Relaxed structures: Pt5Al

Films of Pt5Al with (110) faces were cut to different thicknesses. Each has the bulk's composition, and bare surfaces. Indices refer to the conventional cell of the ordered crystal (P4/mmm). On the cubic axes of the simpler crystal in which Al and Pt aren't told apart, (110) is of the type {100}. The in-plane lattice was held at the bulk's, and all atoms relaxed.

The (110) surface of Pt5Al (P4/mmm), 3.9 Å film, relaxed in r2SCAN:
12
Lattice="11.4671 0 0 0 3.9529 0 0 0 14.9679" pbc="T T F"
Al 5.734 0 6.34
Pt 4.194 1.976 6.523
Pt 7.273 1.976 6.523
Pt 2.049 0 6.613
Pt 9.418 0 6.613
Pt 0 1.976 6.605
Pt 0 0 8.363
Pt 4.194 0 8.445
Pt 7.273 0 8.445
Pt 2.049 1.976 8.355
Pt 9.418 1.976 8.355
Al 5.734 1.976 8.628

The (110) surface of Pt5Al (P4/mmm), 3.9 Å film, relaxed in PBEsol:
12
Lattice="11.4028 0 0 0 3.9359 0 0 0 14.9679" pbc="T T F"
Al 5.701 0 6.326
Pt 4.127 1.968 6.548
Pt 7.275 1.968 6.548
Pt 2.024 0 6.605
Pt 9.378 0 6.605
Pt 0 1.968 6.604
Pt 0 0 8.364
Pt 4.127 0 8.42
Pt 7.275 0 8.42
Pt 2.024 1.968 8.363
Pt 9.378 1.968 8.363
Al 5.701 1.968 8.642

The (110) surface of Pt5Al (P4/mmm), 5.9 Å film, relaxed in r2SCAN:
18
Lattice="11.4671 0 0 0 3.9529 0 0 0 16.9358" pbc="T T F"
Al 5.734 0 6.272
Pt 4.147 1.976 6.521
Pt 7.32 1.976 6.521
Pt 1.963 0 6.635
Pt 9.504 0 6.635
Pt 0 1.976 6.642
Pt 0 0 8.468
Pt 4.17 0 8.468
Pt 7.297 0 8.468
Pt 2.126 1.976 8.468
Al 5.734 1.976 8.468
Pt 9.341 1.976 8.468
Pt 1.963 0 10.3
Pt 9.504 0 10.3
Pt 0 1.976 10.294
Pt 4.147 1.976 10.415
Pt 7.32 1.976 10.415
Al 5.734 0 10.664

The (110) surface of Pt5Al (P4/mmm), 5.9 Å film, relaxed in PBEsol:
18
Lattice="11.4028 0 0 0 3.9359 0 0 0 16.9358" pbc="T T F"
Al 5.701 0 6.277
Pt 1.957 0 6.626
Pt 9.446 0 6.626
Pt 0 1.968 6.633
Pt 4.068 1.968 6.552
Pt 7.335 1.968 6.552
Pt 0 0 8.468
Pt 4.116 0 8.468
Pt 7.287 0 8.468
Pt 2.069 1.968 8.468
Al 5.701 1.968 8.468
Pt 9.334 1.968 8.468
Pt 1.957 0 10.31
Pt 9.446 0 10.31
Pt 0 1.968 10.303
Pt 4.068 1.968 10.384
Pt 7.335 1.968 10.384
Al 5.701 0 10.659

The (110) surface of Pt5Al (P4/mmm), 7.9 Å film, relaxed in r2SCAN:
24
Lattice="11.4671 0 0 0 3.9529 0 0 0 18.9038" pbc="T T F"
Al 5.734 0 6.276
Pt 4.101 1.976 6.528
Pt 7.366 1.976 6.528
Pt 1.958 0 6.621
Pt 9.509 0 6.621
Pt 0 1.976 6.624
Al 5.734 1.976 8.42
Pt 0 0 8.516
Pt 4.134 0 8.461
Pt 7.333 0 8.461
Pt 2.045 1.976 8.492
Pt 9.423 1.976 8.492
Pt 2.045 0 10.412
Pt 9.423 0 10.412
Pt 0 1.976 10.388
Pt 4.134 1.976 10.443
Pt 7.333 1.976 10.443
Al 5.734 0 10.483
Pt 0 0 12.279
Pt 1.958 1.976 12.283
Pt 9.509 1.976 12.283
Pt 4.101 0 12.376
Pt 7.366 0 12.376
Al 5.734 1.976 12.627

The (110) surface of Pt5Al (P4/mmm), 7.9 Å film, relaxed in PBEsol:
24
Lattice="11.4028 0 0 0 3.9359 0 0 0 18.9038" pbc="T T F"
Al 5.701 0 6.277
Pt 1.944 0 6.625
Pt 9.459 0 6.625
Pt 0 1.968 6.631
Pt 4.03 1.968 6.556
Pt 7.373 1.968 6.556
Al 5.701 1.968 8.42
Pt 0 0 8.515
Pt 4.088 0 8.467
Pt 7.315 0 8.467
Pt 2.017 1.968 8.496
Pt 9.386 1.968 8.496
Pt 2.017 0 10.408
Pt 9.386 0 10.408
Pt 0 1.968 10.388
Pt 4.088 1.968 10.437
Pt 7.315 1.968 10.437
Al 5.701 0 10.483
Pt 0 0 12.272
Pt 4.03 0 12.348
Pt 7.373 0 12.348
Pt 1.944 1.968 12.279
Pt 9.459 1.968 12.279
Al 5.701 1.968 12.627

The (110) surface of Pt5Al (P4/mmm), 9.8 Å film, relaxed in r2SCAN:
30
Lattice="11.4671 0 0 0 3.9529 0 0 0 20.8717" pbc="T T F"
Al 5.734 0 6.29
Pt 4.098 1.976 6.528
Pt 7.369 1.976 6.528
Pt 1.932 0 6.616
Pt 9.535 0 6.616
Pt 0 1.976 6.601
Al 5.734 1.976 8.41
Pt 0 0 8.514
Pt 4.091 0 8.468
Pt 7.376 0 8.468
Pt 2.036 1.976 8.479
Pt 9.431 1.976 8.479
Pt 1.964 0 10.436
Al 5.734 0 10.436
Pt 9.503 0 10.436
Pt 0 1.976 10.436
Pt 4.097 1.976 10.436
Pt 7.37 1.976 10.436
Pt 0 0 12.358
Pt 4.091 0 12.404
Pt 7.376 0 12.404
Pt 2.036 1.976 12.393
Pt 9.431 1.976 12.393
Al 5.734 1.976 12.461
Pt 1.932 0 14.255
Pt 9.535 0 14.255
Pt 0 1.976 14.271
Pt 4.098 1.976 14.344
Pt 7.369 1.976 14.344
Al 5.734 0 14.582

The (110) surface of Pt5Al (P4/mmm), 9.8 Å film, relaxed in PBEsol:
30
Lattice="11.4028 0 0 0 3.9359 0 0 0 20.8717" pbc="T T F"
Al 5.701 0 6.288
Pt 1.927 0 6.625
Pt 9.476 0 6.625
Pt 0 1.968 6.616
Pt 4.029 1.968 6.556
Pt 7.373 1.968 6.556
Al 5.701 1.968 8.412
Pt 0 0 8.515
Pt 4.051 0 8.473
Pt 7.352 0 8.473
Pt 2.006 1.968 8.493
Pt 9.396 1.968 8.493
Pt 1.956 0 10.436
Al 5.701 0 10.436
Pt 9.447 0 10.436
Pt 0 1.968 10.436
Pt 4.053 1.968 10.436
Pt 7.349 1.968 10.436
Pt 0 0 12.357
Pt 4.051 0 12.399
Pt 7.352 0 12.399
Pt 2.006 1.968 12.379
Pt 9.396 1.968 12.379
Al 5.701 1.968 12.46
Pt 1.927 0 14.247
Pt 9.476 0 14.247
Pt 0 1.968 14.256
Pt 4.029 1.968 14.316
Pt 7.373 1.968 14.316
Al 5.701 0 14.584
